Computed properties of Pt2Ni2GeSi (P-6m2)

This crystal was derived from Pd2Ni2GeSi (P-6m2; itself made from Ni2Si by substitution) by replacing Pd by Pt.

VASP relaxed the cell in PBE, with PBE PAW potentials (Si, Ni, Ge_d, Pt), a 500 eV cutoff, Gaussian smearing of 0.1 eV. That geometry also served for LAK (VASP). A copy was also relaxed with the machine-learned potential MACE-MPA-0.

Computing times, on virtual CPUs of a shared server
Method | k-points | One run
PBE (VASP) | 11×11×7 | 3.3 min on 1 CPU
LAK (VASP) | 11×11×7 | 8.1 min on 4 CPUs
MACE-MPA-0 | n/a | under 1 s on 1 CPU
One run is the wall time to compute the 6-atom cell from scratch, at fixed geometry with those k-points, plus any analysis of its bands, orbitals and charges, which differs between methods.

A machine-learned potential finds that this structure, once disturbed, distorts and gains at least 126 meV per atom. The density of states is a broadened average over interpolated bands, and can be 20% or more from the value at the Fermi level itself. The properties listed below are for a state with no moment on Ni.

{"space_group": "P-6m2 (No. 187)", "abc_angstrom": [4.063, 4.063, 5.595], "angles": [90, 90, 120], "sites": [["Si", "1e", 0.6667, 0.3333, 0], ["Ni", "1c", 0.3333, 0.6667, 0], ["Ni", "1f", 0.6667, 0.3333, 0.5], ["Ge", "1d", 0.3333, 0.6667, 0.5], ["Pt", "2g", 0, 0, 0.2451]]}

Method | Formation energy (eV/atom) | Volume per atom (Å³) | Bulk modulus (GPa) | Density of states at E_F (states/eV per atom)
PBE | −0.350 | 13.33 | n/a | 0.63
MACE-MPA-0 | −0.370 | 13.32 | 191 | n/a
LAK | n/a | n/a | n/a | 0.55

It has no band gap in PBE, and the states at the Fermi level are mainly Ni d and Pt d.

At 0 K, MACE-MPA-0 finds it unstable, with imaginary vibration at the zone centre (down to 115i cm⁻¹).